Crystal record: Au2GaAl3 (Pmmm)

Au2GaAl3 was built from Cu2GaAl3 (Pmmm; itself made from Al2Cu by substitution) by replacing Cu by Au.

Method
Structure relaxed by PBE in the program VASP. Relaxed separately: the machine-learned potential PET-OMat-S.

Computing times, on virtual CPUs of a shared server
Method | k-points | One run
PBE (VASP) | 13×9×5 | not given
r2SCAN (GPAW) | 13×9×5 | 6.5 min on 2 CPUs
PET-OMat-S | n/a | under 1 s on 1 CPU
One run is the wall time to compute the 6-atom cell from scratch, at fixed geometry with those k-points, plus any analysis of its bands, orbitals and charges, which differs between methods.

The cell's proportions changed by 30% as it relaxed. A machine-learned potential finds that this structure, once disturbed, distorts and gains at least 89 meV per atom. The density of states is a broadened average over interpolated bands, and can be 20% or more from the value at the Fermi level itself.

Structure
The crystal is orthorhombic, Pmmm (No. 47), with a = 3.640 Å, b = 4.038 Å, c = 7.913 Å. Its sites are Al 1f (1/2, 1/2, 0), 2s (1/2, 0, 0.250); Au 1a (0, 0, 0), 1c (0, 0, 1/2); Ga 1h (1/2, 1/2, 1/2).

Properties
Formation energy (eV/atom): PBE gives −0.120, PET-OMat-S gives −0.117
Volume per atom (Å³): PBE gives 19.38, PET-OMat-S gives 19.43
Bulk modulus (GPa): PET-OMat-S gives 81
Density of states at E_F (states/eV per atom): PBE gives 0.39

It has no band gap in PBE.

Stability
At 0 K, PET-OMat-S finds it unstable, with imaginary vibration in a supercell of 24 atoms (down to 58i cm⁻¹).